Relaxed structures: CoNiO3

One point defect at a time was put into CoNiO3: Ni-on-Co antisite; Li interstitial. The perfect cell has 40 atoms. Its lattice was held, and the atoms relaxed.

CoNiO3 (R-3), spin-polarized, relaxed in PBEsol (VASP):
{"group": "R-3", "cell": {"a": 4.782, "c": 13.003}, "sites": [["Co", "6c", 0, 0, 0.1537], ["Ni", "6c", 0, 0, 0.352], ["O", "18f", 0.0084, 0.308, 0.7524]]}

A neutral Ni-on-Co antisite in CoNiO3 (R-3), 40-atom cell, spin-polarized, relaxed in PBEsol (VASP):
{"group": "R3", "cell": {"a": 9.563, "c": 13.003}, "sites": [["Co", "3a", 0, 0, 0.3464], ["Co", "9b", 0.1664, 0.3336, 0.6797], ["Co", "9b", 0.1667, 0.3334, 0.987], ["Ni", "3a", 0, 0, 0.1482], ["Ni", "3a", 0, 0, 0.6534], ["Ni", "3a", 0, 0, 0.8517], ["Ni", "9b", 0.0005, 0.5006, 0.8518], ["Ni", "9b", 0.1668, 0.8331, 0.4817], ["O", "9b", 0.0036, 0.156, 0.7483], ["O", "9b", 0.0047, 0.6545, 0.7474], ["O", "9b", 0.0129, 0.1835, 0.0811], ["O", "9b", 0.0166, 0.3375, 0.5859], ["O", "9b", 0.0176, 0.8352, 0.5844], ["O", "9b", 0.154, 0.1495, 0.2525], ["O", "9b", 0.1627, 0.6791, 0.5859], ["O", "9b", 0.171, 0.4873, 0.0811]]}

A neutral Li interstitial in CoNiO3 (R-3), 40-atom cell, spin-polarized, relaxed in PBEsol (VASP):
{"group": "R-3", "cell": {"a": 9.563, "c": 13.003}, "sites": [["Co", "6c", 0, 0, 0.3343], ["Co", "18f", 0.0005, 0.5001, 0.347], ["Li", "3b", 0, 0, 0.5], ["Ni", "6c", 0, 0, 0.1417], ["Ni", "18f", 0.0014, 0.5, 0.8516], ["O", "18f", 0.0032, 0.6532, 0.7476], ["O", "18f", 0.0082, 0.1569, 0.7527], ["O", "18f", 0.0132, 0.8387, 0.5887], ["O", "18f", 0.0134, 0.1852, 0.0793]]}
